Relaxed structures: ZrTi2N3

One point defect at a time was put into ZrTi2N3: N vacancy (next to 2 Ti and 4 Zr); Ti vacancy; Zr vacancy. The perfect cell has 30 atoms. Its lattice was held, and the atoms relaxed.

ZrTi2N3 (I4/mmm), relaxed in r2SCAN+D3(BJ):
{"group": "I4/mmm", "cell": {"a": 3.087, "c": 13.054}, "sites": [["N", "2b", 0, 0, 0.5], ["N", "4e", 0, 0, 0.1698], ["Ti", "4e", 0, 0, 0.3261], ["Zr", "2a", 0, 0, 0]]}

A neutral N vacancy (next to 2 Ti and 4 Zr) in ZrTi2N3 (I4/mmm), 30-atom cell, relaxed in r2SCAN:
{"group": "I4/m", "cell": {"a": 6.931, "c": 13.107}, "sites": [["N", "4e", 0, 0, 0.3314], ["N", "8h", 0.0992, 0.6978, 0.5], ["N", "16i", 0.1014, 0.701, 0.1703], ["Ti", "4e", 0, 0, 0.1786], ["Ti", "16i", 0.0972, 0.6963, 0.3265], ["Zr", "2b", 0, 0, 0.5], ["Zr", "8h", 0.1018, 0.6986, 0]]}

A neutral N vacancy (next to 2 Ti and 4 Zr) in ZrTi2N3 (I4/mmm), 30-atom cell, relaxed in PBE:
{"group": "I4/m", "cell": {"a": 6.952, "c": 13.138}, "sites": [["N", "4e", 0, 0, 0.1688], ["N", "8h", 0.0995, 0.6976, 0], ["N", "16i", 0.1015, 0.7013, 0.3298], ["Ti", "4e", 0, 0, 0.3211], ["Ti", "16i", 0.098, 0.6958, 0.1732], ["Zr", "2a", 0, 0, 0], ["Zr", "8h", 0.1024, 0.6977, 0.5]]}

A neutral N vacancy (next to 2 Ti and 4 Zr) in ZrTi2N3 (I4/mmm), 30-atom cell, relaxed in r2SCAN+D3(BJ):
{"group": "I4/m", "cell": {"a": 6.904, "c": 13.054}, "sites": [["N", "4e", 0, 0, 0.1686], ["N", "8h", 0.0989, 0.6979, 0], ["N", "16i", 0.1015, 0.701, 0.3296], ["Ti", "4e", 0, 0, 0.3217], ["Ti", "16i", 0.0975, 0.6963, 0.1732], ["Zr", "2a", 0, 0, 0], ["Zr", "8h", 0.1015, 0.6994, 0.5]]}

A neutral Ti vacancy in ZrTi2N3 (I4/mmm), 30-atom cell, relaxed in r2SCAN+D3(BJ):
{"group": "I4", "cell": {"a": 6.904, "c": 13.054}, "sites": [["N", "2a", 0, 0, 0.2275], ["N", "2a", 0, 0, 0.5657], ["N", "2a", 0, 0, 0.912], ["N", "8c", 0.0993, 0.7006, 0.4], ["N", "8c", 0.1004, 0.7014, 0.0701], ["N", "8c", 0.1033, 0.6873, 0.73], ["Ti", "2a", 0, 0, 0.0762], ["Ti", "8c", 0.0917, 0.7123, 0.5764], ["Ti", "8c", 0.1222, 0.6911, 0.2257], ["Zr", "2a", 0, 0, 0.3911], ["Zr", "8c", 0.099, 0.7026, 0.898]]}

A neutral Zr vacancy in ZrTi2N3 (I4/mmm), 30-atom cell, relaxed in r2SCAN:
{"group": "I4/m", "cell": {"a": 6.931, "c": 13.107}, "sites": [["N", "2b", 0, 0, 0.5], ["N", "4e", 0, 0, 0.1742], ["N", "8h", 0.1018, 0.6868, 0], ["N", "16i", 0.1018, 0.7018, 0.3294], ["Ti", "4e", 0, 0, 0.3344], ["Ti", "16i", 0.0916, 0.714, 0.1719], ["Zr", "8h", 0.1198, 0.6944, 0.5]]}

A neutral Zr vacancy in ZrTi2N3 (I4/mmm), 30-atom cell, relaxed in PBE:
{"group": "I4/m", "cell": {"a": 6.952, "c": 13.138}, "sites": [["N", "2b", 0, 0, 0.5], ["N", "4e", 0, 0, 0.1737], ["N", "8h", 0.1016, 0.6875, 0], ["N", "16i", 0.1017, 0.7017, 0.3294], ["Ti", "4e", 0, 0, 0.3343], ["Ti", "16i", 0.0918, 0.7133, 0.1716], ["Zr", "8h", 0.1193, 0.6946, 0.5]]}

A neutral Zr vacancy in ZrTi2N3 (I4/mmm), 30-atom cell, relaxed in r2SCAN+D3(BJ):
{"group": "I4/m", "cell": {"a": 6.904, "c": 13.054}, "sites": [["N", "2b", 0, 0, 0.5], ["N", "4e", 0, 0, 0.1737], ["N", "8h", 0.1016, 0.6875, 0], ["N", "16i", 0.1013, 0.7018, 0.3293], ["Ti", "4e", 0, 0, 0.3342], ["Ti", "16i", 0.0917, 0.7135, 0.1715], ["Zr", "8h", 0.1194, 0.6946, 0.5]]}
